Relaxed structures: HgTe

Films of HgTe with (110) faces were cut to different thicknesses. Each has the bulk's composition, and bare surfaces. The in-plane lattice was held at the bulk's, and all atoms relaxed.

The (110) surface of HgTe (F-43m), 9.4 Å film, relaxed in PBE (VASP):
8
Lattice="6.6562 0 0 0 4.7066 0 0 0 20.06" pbc="T T F"
Te 4.846 0 6.232
Hg 3.591 2.353 7.189
Hg 0.04 0 8.344
Te 1.507 2.353 9.063
Te 4.835 0 10.997
Hg 3.368 2.353 11.716
Hg 0.263 0 12.871
Te 1.518 2.353 13.828

The (110) surface of HgTe (F-43m), 14.1 Å film, relaxed in PBE (VASP):
12
Lattice="6.6562 0 0 0 4.7066 0 0 0 24.7666" pbc="T T F"
Te 4.951 0 6.27
Hg 3.649 2.353 7.133
Hg 6.583 0 8.581
Te 1.546 2.353 8.993
Te 4.93 0 11.087
Hg 3.301 2.353 11.401
Hg 6.629 0 13.366
Te 1.602 2.353 13.68
Te 4.874 0 15.773
Hg 3.255 2.353 16.185
Hg 0.321 0 17.634
Te 1.623 2.353 18.497
